Relaxed structures: RbSrCaO6I

Hydrostatic pressure was applied to RbSrCaO6I. The atoms and the lattice relaxed at each pressure.

RbSrCaO6I (R3), relaxed in PBEsol+D3(BJ) (Quantum ESPRESSO):
{"group": "R3", "cell": {"a": 6.147, "c": 14.267}, "sites": [["Ca", "3a", 0, 0, 0.2822], ["I", "3a", 0, 0, 0.4999], ["O", "9b", 0.0027, 0.2461, 0.4197], ["O", "9b", 0.0931, 0.6869, 0.2442], ["Rb", "3a", 0, 0, 0.9978], ["Sr", "3a", 0, 0, 0.7283]]}

RbSrCaO6I (R3), relaxed in PBEsol0 (our DFT code):
{"group": "R3", "cell": {"a": 6.157, "c": 14.348}, "sites": [["Ca", "3a", 0, 0, 0.2838], ["I", "3a", 0, 0, 0.4999], ["O", "9b", 0.0106, 0.2456, 0.4213], ["O", "9b", 0.101, 0.6929, 0.2427], ["Rb", "3a", 0, 0, 0.9987], ["Sr", "3a", 0, 0, 0.7258]]}

RbSrCaO6I (R3), relaxed in HSE06 (our DFT code):
{"group": "R3", "cell": {"a": 6.221, "c": 14.531}, "sites": [["Ca", "3a", 0, 0, 0.2844], ["I", "3a", 0, 0, 0.4998], ["O", "9b", 0.0145, 0.2463, 0.4217], ["O", "9b", 0.1039, 0.696, 0.2421], ["Rb", "3a", 0, 0, 0.9994], ["Sr", "3a", 0, 0, 0.7249]]}

RbSrCaO6I (R3), relaxed in rev-vdW-DF2 (CP2K):
{"group": "R3", "cell": {"a": 6.332, "c": 14.674}, "sites": [["Ca", "3a", 0, 0, 0.2825], ["I", "3a", 0, 0, 0.4999], ["O", "9b", 0.0031, 0.2473, 0.4174], ["O", "9b", 0.0891, 0.6855, 0.2457], ["Rb", "3a", 0, 0, 0.9992], ["Sr", "3a", 0, 0, 0.729]]}

RbSrCaO6I (R3), at 2.5 GPa, relaxed in r2SCAN (our DFT code):
{"group": "R3", "cell": {"a": 6.158, "c": 14.218}, "sites": [["Ca", "3a", 0, 0, 0.2806], ["I", "3a", 0, 0, 0.4998], ["O", "9b", 0.0019, 0.2436, 0.4203], ["O", "9b", 0.0939, 0.6853, 0.2433], ["Rb", "3a", 0, 0, 0.9982], ["Sr", "3a", 0, 0, 0.7307]]}

RbSrCaO6I (R3), at 2.5 GPa, relaxed in PBEsol (our DFT code):
{"group": "R3", "cell": {"a": 6.134, "c": 14.207}, "sites": [["Ca", "3a", 0, 0, 0.2816], ["I", "3a", 0, 0, 0.4999], ["O", "9b", 0.0017, 0.2456, 0.4197], ["O", "9b", 0.0924, 0.6859, 0.2442], ["Rb", "3a", 0, 0, 0.9979], ["Sr", "3a", 0, 0, 0.729]]}

RbSrCaO6I (R3), at 2.5 GPa, relaxed in PBEsol+D3(BJ) (Quantum ESPRESSO):
{"group": "R3", "cell": {"a": 6.092, "c": 14.016}, "sites": [["Ca", "3a", 0, 0, 0.2793], ["I", "3a", 0, 0, 0.4999], ["O", "9b", 0.0877, 0.6807, 0.2448], ["O", "9b", 0.0887, 0.4182, 0.0856], ["Rb", "3a", 0, 0, 0.9977], ["Sr", "3a", 0, 0, 0.732]]}

RbSrCaO6I (R3), at 2.5 GPa, relaxed in PBEsol0 (our DFT code):
{"group": "R3", "cell": {"a": 6.096, "c": 14.119}, "sites": [["Ca", "3a", 0, 0, 0.2812], ["I", "3a", 0, 0, 0.4999], ["O", "9b", 0.0031, 0.2441, 0.4206], ["O", "9b", 0.095, 0.6861, 0.2432], ["Rb", "3a", 0, 0, 0.9983], ["Sr", "3a", 0, 0, 0.7292]]}

RbSrCaO6I (R3), at 2.5 GPa, relaxed in HSE06 (our DFT code):
{"group": "R3", "cell": {"a": 6.152, "c": 14.3}, "sites": [["Ca", "3a", 0, 0, 0.282], ["I", "3a", 0, 0, 0.4999], ["O", "9b", 0.0062, 0.2446, 0.4211], ["O", "9b", 0.0972, 0.6887, 0.2426], ["Rb", "3a", 0, 0, 0.9986], ["Sr", "3a", 0, 0, 0.7283]]}

RbSrCaO6I (R3), at 2.5 GPa, relaxed in rev-vdW-DF2 (CP2K):
{"group": "R3", "cell": {"a": 6.259, "c": 14.405}, "sites": [["Ca", "3a", 0, 0, 0.2796], ["I", "3a", 0, 0, 0.4999], ["O", "9b", 0.0843, 0.6804, 0.2462], ["O", "9b", 0.0876, 0.4152, 0.0837], ["Rb", "3a", 0, 0, 0.9981], ["Sr", "3a", 0, 0, 0.7327]]}

RbSrCaO6I (R3), at 5 GPa, relaxed in r2SCAN (our DFT code):
{"group": "R3", "cell": {"a": 6.108, "c": 13.995}, "sites": [["Ca", "3a", 0, 0, 0.2781], ["I", "3a", 0, 0, 0.4998], ["O", "9b", 0.0894, 0.6801, 0.2438], ["O", "9b", 0.0908, 0.4205, 0.0862], ["Rb", "3a", 0, 0, 0.998], ["Sr", "3a", 0, 0, 0.734]]}

RbSrCaO6I (R3), at 5 GPa, relaxed in PBEsol (our DFT code):
{"group": "R3", "cell": {"a": 6.083, "c": 13.975}, "sites": [["Ca", "3a", 0, 0, 0.2789], ["I", "3a", 0, 0, 0.4999], ["O", "9b", 0.0876, 0.6804, 0.2447], ["O", "9b", 0.089, 0.4183, 0.0856], ["Rb", "3a", 0, 0, 0.9978], ["Sr", "3a", 0, 0, 0.7325]]}

RbSrCaO6I (R3), at 5 GPa, relaxed in PBEsol+D3(BJ) (Quantum ESPRESSO):
{"group": "R3", "cell": {"a": 6.048, "c": 13.79}, "sites": [["Ca", "3a", 0, 0, 0.2767], ["I", "3a", 0, 0, 0.4999], ["O", "9b", 0.0837, 0.6762, 0.2453], ["O", "9b", 0.0897, 0.4145, 0.0849], ["Rb", "3a", 0, 0, 0.9976], ["Sr", "3a", 0, 0, 0.7354]]}

RbSrCaO6I (R3), at 5 GPa, relaxed in PBEsol0 (our DFT code):
{"group": "R3", "cell": {"a": 6.049, "c": 13.909}, "sites": [["Ca", "3a", 0, 0, 0.2789], ["I", "3a", 0, 0, 0.4999], ["O", "9b", 0.0904, 0.4214, 0.0866], ["O", "9b", 0.0905, 0.681, 0.2437], ["Rb", "3a", 0, 0, 0.998], ["Sr", "3a", 0, 0, 0.7324]]}

RbSrCaO6I (R3), at 5 GPa, relaxed in HSE06 (our DFT code):
{"group": "R3", "cell": {"a": 6.098, "c": 14.087}, "sites": [["Ca", "3a", 0, 0, 0.2797], ["I", "3a", 0, 0, 0.4998], ["O", "9b", 0.0002, 0.2435, 0.4205], ["O", "9b", 0.0923, 0.6831, 0.2431], ["Rb", "3a", 0, 0, 0.9983], ["Sr", "3a", 0, 0, 0.7314]]}

RbSrCaO6I (R3), at 5 GPa, relaxed in rev-vdW-DF2 (CP2K):
{"group": "R3", "cell": {"a": 6.208, "c": 14.158}, "sites": [["Ca", "3a", 0, 0, 0.2768], ["I", "3a", 0, 0, 0.4999], ["O", "9b", 0.0807, 0.6766, 0.2467], ["O", "9b", 0.0879, 0.4119, 0.0831], ["Rb", "3a", 0, 0, 0.9978], ["Sr", "3a", 0, 0, 0.7359]]}

RbSrCaO6I (R3), at 10 GPa, relaxed in r2SCAN (our DFT code):
{"group": "R3", "cell": {"a": 6.034, "c": 13.597}, "sites": [["Ca", "3a", 0, 0, 0.2735], ["I", "3a", 0, 0, 0.4997], ["O", "9b", 0.083, 0.6728, 0.2447], ["O", "9b", 0.0921, 0.415, 0.0849], ["Rb", "3a", 0, 0, 0.9981], ["Sr", "3a", 0, 0, 0.7399]]}

RbSrCaO6I (R3), at 10 GPa, relaxed in PBEsol (our DFT code):
{"group": "R3", "cell": {"a": 6.009, "c": 13.562}, "sites": [["Ca", "3a", 0, 0, 0.2741], ["I", "3a", 0, 0, 0.4998], ["O", "9b", 0.0811, 0.6729, 0.2457], ["O", "9b", 0.0904, 0.4124, 0.0842], ["Rb", "3a", 0, 0, 0.9977], ["Sr", "3a", 0, 0, 0.7386]]}

RbSrCaO6I (R3), at 10 GPa, relaxed in PBEsol+D3(BJ) (Quantum ESPRESSO):
{"group": "R3", "cell": {"a": 5.983, "c": 13.377}, "sites": [["Ca", "3a", 0, 0, 0.2718], ["I", "3a", 0, 0, 0.4998], ["O", "9b", 0.0783, 0.6701, 0.2463], ["O", "9b", 0.0904, 0.41, 0.0834], ["Rb", "3a", 0, 0, 0.9978], ["Sr", "3a", 0, 0, 0.7415]]}

RbSrCaO6I (R3), at 10 GPa, relaxed in r2SCAN+D4 (our DFT code):
{"group": "R3", "cell": {"a": 6.023, "c": 13.544}, "sites": [["Ca", "3a", 0, 0, 0.2729], ["I", "3a", 0, 0, 0.4997], ["O", "9b", 0.0823, 0.6722, 0.2449], ["O", "9b", 0.0921, 0.4143, 0.0847], ["Rb", "3a", 0, 0, 0.9981], ["Sr", "3a", 0, 0, 0.7406]]}

RbSrCaO6I (R3), at 10 GPa, relaxed in PBEsol0 (our DFT code):
{"group": "R3", "cell": {"a": 5.977, "c": 13.524}, "sites": [["Ca", "3a", 0, 0, 0.2744], ["I", "3a", 0, 0, 0.4998], ["O", "9b", 0.0841, 0.6738, 0.2446], ["O", "9b", 0.0918, 0.4155, 0.0853], ["Rb", "3a", 0, 0, 0.9979], ["Sr", "3a", 0, 0, 0.7381]]}

RbSrCaO6I (R3), at 10 GPa, relaxed in HSE06 (our DFT code):
{"group": "R3", "cell": {"a": 6.019, "c": 13.701}, "sites": [["Ca", "3a", 0, 0, 0.2754], ["I", "3a", 0, 0, 0.4998], ["O", "9b", 0.0854, 0.6753, 0.244], ["O", "9b", 0.0914, 0.4169, 0.0858], ["Rb", "3a", 0, 0, 0.9981], ["Sr", "3a", 0, 0, 0.7371]]}

RbSrCaO6I (R3), at 10 GPa, relaxed in rev-vdW-DF2 (CP2K):
{"group": "R3", "cell": {"a": 6.129, "c": 13.703}, "sites": [["Ca", "3a", 0, 0, 0.2716], ["I", "3a", 0, 0, 0.4998], ["O", "9b", 0.0742, 0.6692, 0.2475], ["O", "9b", 0.0884, 0.4073, 0.0818], ["Rb", "3a", 0, 0, 0.9983], ["Sr", "3a", 0, 0, 0.7422]]}
